Relaxed structures: In4Se3S

Sheets with different numbers of (100) layers were taken from layered In4Se3S, stacked as in the bulk. Indices refer to the conventional cell of the ordered crystal (Cm). On the hexagonal axes of the simpler crystal in which S and Se aren't told apart, (100) is of the type {0001}. Each sheet stands free in vacuum, and its atoms and in-plane lattice relaxed.

In4Se3S (Cm), relaxed in PBE+D3(BJ) (GPAW):
{"group": "Cm", "cell": {"a": 16.607, "b": 3.987, "c": 6.902, "beta": 97.94}, "sites": [["In", "2a", 0.1671, 0, 0.0565], ["In", "2a", 0.1678, 0.5, 0.5542], ["In", "2a", 0.4981, 0.5, 0.0038], ["In", "2a", 0.4982, 0, 0.4959], ["S", "2a", 0.429, 0.5, 0.3105], ["Se", "2a", 0.2458, 0.5, 0.9154], ["Se", "2a", 0.2474, 0, 0.4148], ["Se", "2a", 0.4197, 0, 0.8066]]}

A sheet of In4Se3S (Cm), 1 layer, relaxed in PBE+D3(BJ) (GPAW):
8
Lattice="6.8794 0 0 0 3.9747 0 0 0 18.4038" pbc="T T F"
Se 0.007 0 6.502
Se 3.445 1.987 6.499
In 2.301 0 7.823
In 5.738 1.987 7.82
In 2.314 0 10.61
In 5.721 1.987 10.607
S 3.445 1.987 11.744
Se 0.004 0 11.928

A sheet of In4Se3S (Cm), 2 layers, relaxed in PBE+D3(BJ) (GPAW):
16
Lattice="6.8875 0 0 0 3.9792 0 0 0 26.6595" pbc="T T F"
Se 0.011 0 6.499
Se 3.445 1.99 6.488
In 2.309 0 7.816
In 5.74 1.99 7.805
In 2.325 0 10.605
In 5.72 1.99 10.589
S 3.451 1.99 11.74
Se 0.002 0 11.895
Se 2.315 0 14.768
Se 5.745 1.99 14.785
In 4.601 0 16.097
In 1.165 1.99 16.079
In 4.585 0 18.88
In 1.176 1.99 18.868
S 2.303 0 20.005
Se 5.755 1.99 20.192
